Relaxed structures: LiReO3

Films of LiReO3 with (11-20) faces were cut to different thicknesses. Each has the bulk's composition, and bare surfaces. The in-plane lattice was held at the bulk's, and all atoms relaxed.

The (11-20) surface of LiReO3 (R3c), 5.1 Å film, relaxed in r2SCAN:
20
Lattice="7.3736 -0.0133 0 -0.413 5.3454 0 0 0 17.5259" pbc="T T F"
O 5.611 1.537 6.593
O 0.637 4.642 6.576
Li 3.568 2.463 7.029
Li 6.758 3.12 7.034
O 3.437 0.323 7.671
O 1.705 2.171 7.78
O 4.822 3.834 7.753
Re 1.571 0.226 7.953
Re 5.312 0.456 7.966
O 7.129 0.387 8.525
O 6.922 3.06 9.001
Re 1.364 2.899 9.573
Re 5.105 3.129 9.56
O 1.499 4.844 9.746
O 5.029 1.161 9.773
O 3.231 2.995 9.855
Li 6.964 0.447 10.492
Li 3.362 5.135 10.497
O 0.844 1.969 10.95
O 5.404 4.21 10.933

The (11-20) surface of LiReO3 (R3c), 5.1 Å film, relaxed in PBEsol:
20
Lattice="7.3713 -0.0062 0 -0.4078 5.3405 0 0 0 17.5259" pbc="T T F"
O 5.504 1.586 6.603
O 0.69 4.584 6.599
Li 3.606 2.487 7.003
Li 6.759 3.113 7.036
O 3.434 0.297 7.733
O 1.709 2.152 7.746
O 4.847 3.86 7.725
Re 1.583 0.204 7.987
Re 5.296 0.481 8
O 7.126 0.417 8.435
O 6.922 3.087 9.091
Re 1.379 2.874 9.539
Re 5.092 3.151 9.526
O 5.051 1.19 9.801
O 3.23 2.967 9.792
O 1.505 4.822 9.779
Li 6.963 0.443 10.49
Li 3.402 5.157 10.523
O 0.894 1.914 10.926
O 5.3 4.256 10.922

The (11-20) surface of LiReO3 (R3c), 7.6 Å film, relaxed in r2SCAN:
30
Lattice="7.3736 -0.0133 0 -0.413 5.3454 0 0 0 20.0607" pbc="T T F"
O 0.654 4.765 6.235
O 5.917 1.456 6.392
Li -0.117 2.955 6.898
O 3.407 0.565 7.153
Li 3.349 2.644 7.479
Re 1.552 0.352 7.617
Re 5.306 0.416 7.657
O 1.509 2.273 7.977
O 7.109 0.219 8.33
O 4.548 3.926 8.277
O 1.594 4.752 9.128
O 4.769 1.296 9.181
O 6.81 2.994 9.708
Li 3.28 5.167 9.947
Re 1.3 2.992 9.968
Re 4.987 2.985 10.093
Li 6.967 5.16 10.113
O 3.123 3.001 10.353
O 1.082 1.303 10.88
O 5.281 4.745 10.933
O 3.422 0.226 11.73
O 0.862 3.933 11.784
O 5.196 2.266 12.084
Re 5.239 0.345 12.443
Re 1.619 0.423 12.404
Li 7.036 2.638 12.582
O 7.094 0.559 12.907
Li 3.569 2.948 13.162
O 2.23 1.462 13.669
O 4.341 4.759 13.825

The (11-20) surface of LiReO3 (R3c), 7.6 Å film, relaxed in PBEsol:
30
Lattice="7.3713 -0.0062 0 -0.4078 5.3405 0 0 0 20.0607" pbc="T T F"
O 0.682 4.775 6.209
O 5.913 1.509 6.414
Li -0.114 2.967 6.888
O 3.421 0.545 7.163
Li 3.358 2.668 7.524
Re 1.564 0.35 7.614
Re 5.299 0.435 7.663
O 1.518 2.272 7.985
O 7.107 0.206 8.294
O 4.522 3.945 8.368
O 1.594 4.727 9.119
O 4.763 1.304 9.2
O 6.795 2.974 9.682
Re 1.295 2.978 9.955
Li 3.289 5.137 9.959
Re 4.98 2.975 10.106
Li 6.974 5.134 10.102
O 3.11 2.977 10.378
O 1.077 1.307 10.861
O 5.28 4.724 10.942
O 0.837 3.948 11.692
O 3.421 0.209 11.767
O 5.203 2.269 12.076
Re 5.25 0.347 12.447
Re 1.614 0.438 12.397
Li 7.044 2.664 12.537
O 7.106 0.542 12.897
Li 3.572 2.964 13.173
O 2.228 1.512 13.646
O 4.368 4.772 13.852

The (11-20) surface of LiReO3 (R3c), 10.1 Å film, relaxed in r2SCAN:
40
Lattice="7.3736 -0.0133 0 -0.413 5.3454 0 0 0 22.5955" pbc="T T F"
O 5.891 1.432 6.434
O 0.619 4.724 6.353
O 3.413 0.517 7.146
Li 7.127 2.95 7.312
Li 3.378 2.607 7.403
Re 1.572 0.346 7.679
Re 5.303 0.407 7.706
O 1.595 2.248 8.055
O 4.639 3.893 8.121
O 7.117 0.303 8.41
O 4.687 1.346 9.168
O 1.697 4.742 9.162
O 6.859 3.061 9.459
Re 1.311 2.986 10.013
Re 5.04 3.081 10.019
Li 3.645 0.005 10.244
Li 6.96 5.225 10.21
O 3.164 3.045 10.423
O 1.027 1.32 10.991
O 5.227 4.773 10.957
O 5.434 2.1 11.639
O 0.821 3.992 11.604
O 3.37 0.372 12.172
Li 7.166 2.553 12.386
Li 3.439 2.678 12.351
Re 1.518 0.313 12.582
Re 5.247 0.408 12.577
O 7.066 0.388 13.137
O 1.903 2.069 13.434
O 4.481 4.019 13.427
O 6.91 2.975 14.185
O 4.845 1.221 14.474
O 1.389 4.92 14.541
Re 1.365 3.019 14.917
Re 5.097 3.08 14.889
Li 3.171 5.279 15.193
Li 7.334 0.277 15.284
O 3.207 3.189 15.45
O 0.826 2.051 16.243
O 5.684 4.105 16.162

The (11-20) surface of LiReO3 (R3c), 10.1 Å film, relaxed in PBEsol:
40
Lattice="7.3713 -0.0062 0 -0.4078 5.3405 0 0 0 22.5955" pbc="T T F"
O 0.638 4.73 6.339
O 5.88 1.423 6.417
O 3.418 0.503 7.171
Li 7.124 2.952 7.298
Li 3.378 2.612 7.432
Re 1.574 0.346 7.688
Re 5.296 0.412 7.715
O 1.598 2.255 8.071
O 4.642 3.882 8.132
O 7.113 0.308 8.382
O 4.71 1.362 9.175
O 1.686 4.728 9.171
O 6.858 3.068 9.472
Re 1.313 2.975 10.013
Re 5.038 3.098 10.018
Li 6.957 5.231 10.2
Li 3.639 0.018 10.251
O 3.166 3.044 10.415
O 1.043 1.31 10.985
O 5.223 4.789 10.954
O 5.427 2.119 11.642
O 0.839 3.98 11.61
O 3.37 0.373 12.181
Li 3.435 2.688 12.344
Li 7.161 2.561 12.396
Re 1.517 0.305 12.582
Re 5.242 0.428 12.578
O 7.062 0.398 13.123
O 1.89 2.058 13.425
O 4.506 4.032 13.42
O 6.909 2.978 14.214
O 4.846 1.212 14.463
O 1.394 4.925 14.525
Re 1.37 3.016 14.908
Re 5.092 3.083 14.881
Li 3.174 5.282 15.164
Li 7.328 0.281 15.297
O 3.214 3.173 15.425
O 5.676 4.094 16.178
O 0.842 2.06 16.256
